Relaxed structures: Sr2Ga3Al5

Hydrostatic pressure was applied to Sr2Ga3Al5. The atoms and the lattice relaxed at each pressure.

Sr2Ga3Al5 (P2), at 1 GPa, relaxed in PBEsol (GPAW):
{"group": "P2", "cell": {"a": 6.174, "b": 6.192, "c": 6.276, "beta": 118.87}, "sites": [["Al", "1b", 0, 0.7637, 0.5], ["Al", "1d", 0.5, 0.2526, 0.5], ["Al", "1d", 0.5, 0.7463, 0.5], ["Al", "2e", 0.1095, 0.4993, 0.2346], ["Ga", "1b", 0, 0.2395, 0.5], ["Ga", "2e", 0.3953, 0.9997, 0.7722], ["Sr", "1a", 0, 0.0004, 0], ["Sr", "1c", 0.5, 0.4996, 0]]}

Sr2Ga3Al5 (P2), at 2 GPa, relaxed in PBEsol (GPAW):
{"group": "P2", "cell": {"a": 6.138, "b": 6.157, "c": 6.249, "beta": 118.83}, "sites": [["Al", "1b", 0, 0.7637, 0.5], ["Al", "1d", 0.5, 0.2525, 0.5], ["Al", "1d", 0.5, 0.7463, 0.5], ["Al", "2e", 0.1093, 0.4993, 0.2341], ["Ga", "1b", 0, 0.2395, 0.5], ["Ga", "2e", 0.3954, 0.9997, 0.7726], ["Sr", "1a", 0, 0.0003, 0], ["Sr", "1c", 0.5, 0.4996, 0]]}

Sr2Ga3Al5 (P2), at 3 GPa, relaxed in PBEsol (GPAW):
{"group": "P2", "cell": {"a": 6.105, "b": 6.124, "c": 6.222, "beta": 118.8}, "sites": [["Al", "1b", 0, 0.7637, 0.5], ["Al", "1d", 0.5, 0.2527, 0.5], ["Al", "1d", 0.5, 0.7462, 0.5], ["Al", "2e", 0.109, 0.4993, 0.2338], ["Ga", "1b", 0, 0.2395, 0.5], ["Ga", "2e", 0.3957, 0.9997, 0.773], ["Sr", "1a", 0, 0.0003, 0], ["Sr", "1c", 0.5, 0.4996, 0]]}

Sr2Ga3Al5 (P2), at 4 GPa, relaxed in PBEsol (GPAW):
{"group": "P2", "cell": {"a": 6.074, "b": 6.093, "c": 6.198, "beta": 118.76}, "sites": [["Al", "1b", 0, 0.7637, 0.5], ["Al", "1d", 0.5, 0.2527, 0.5], ["Al", "1d", 0.5, 0.7462, 0.5], ["Al", "2e", 0.1087, 0.4993, 0.2334], ["Ga", "1b", 0, 0.2395, 0.5], ["Ga", "2e", 0.3959, 0.9997, 0.7733], ["Sr", "1a", 0, 0.0003, 0], ["Sr", "1c", 0.5, 0.4996, 0]]}
